Relaxed structures: InAlP2

A uniaxial stress strained InAlP2 along [001]. Positive strain is tensile. The atoms and the rest of the lattice relaxed, so that the only stress is the imposed one.

InAlP2 (P-4m2), +1% uniaxial strain along [001], relaxed in PBEsol (VASP):
{"group": "P-4m2", "cell": {"a": 3.993, "c": 5.725}, "sites": [["Al", "1c", 0.5, 0.5, 0.5], ["In", "1a", 0, 0, 0], ["P", "2g", 0, 0.5, 0.2715]]}

InAlP2 (P-4m2), +1% uniaxial strain along [001], relaxed in r2SCAN (GPAW):
{"group": "P-4m2", "cell": {"a": 4.004, "c": 5.749}, "sites": [["Al", "1c", 0.5, 0.5, 0.5], ["In", "1a", 0, 0, 0], ["P", "2g", 0, 0.5, 0.2718]]}

InAlP2 (P-4m2), +2% uniaxial strain along [001], relaxed in PBEsol (VASP):
{"group": "P-4m2", "cell": {"a": 3.98, "c": 5.782}, "sites": [["Al", "1c", 0.5, 0.5, 0.5], ["In", "1a", 0, 0, 0], ["P", "2g", 0, 0.5, 0.2712]]}

InAlP2 (P-4m2), +2% uniaxial strain along [001], relaxed in r2SCAN (GPAW):
{"group": "P-4m2", "cell": {"a": 3.99, "c": 5.806}, "sites": [["Al", "1c", 0.5, 0.5, 0.5], ["In", "1a", 0, 0, 0], ["P", "2g", 0, 0.5, 0.2716]]}

InAlP2 (P-4m2), +3% uniaxial strain along [001], relaxed in PBEsol (VASP):
{"group": "P-4m2", "cell": {"a": 3.967, "c": 5.838}, "sites": [["Al", "1c", 0.5, 0.5, 0.5], ["In", "1a", 0, 0, 0], ["P", "2g", 0, 0.5, 0.271]]}

InAlP2 (P-4m2), +3% uniaxial strain along [001], relaxed in r2SCAN (GPAW):
{"group": "P-4m2", "cell": {"a": 3.978, "c": 5.863}, "sites": [["Al", "1c", 0.5, 0.5, 0.5], ["In", "1a", 0, 0, 0], ["P", "2g", 0, 0.5, 0.2714]]}

InAlP2 (P-4m2), +3% uniaxial strain along [001], other dimensions held, relaxed in PBEsol (VASP):
{"group": "P-4m2", "cell": {"a": 4.007, "c": 5.838}, "sites": [["Al", "1c", 0.5, 0.5, 0.5], ["In", "1a", 0, 0, 0], ["P", "2g", 0, 0.5, 0.271]]}

InAlP2 (P-4m2), +3% uniaxial strain along [001], other dimensions held, relaxed in r2SCAN (GPAW):
{"group": "P-4m2", "cell": {"a": 4.017, "c": 5.863}, "sites": [["Al", "1c", 0.5, 0.5, 0.5], ["In", "1a", 0, 0, 0], ["P", "2g", 0, 0.5, 0.2714]]}
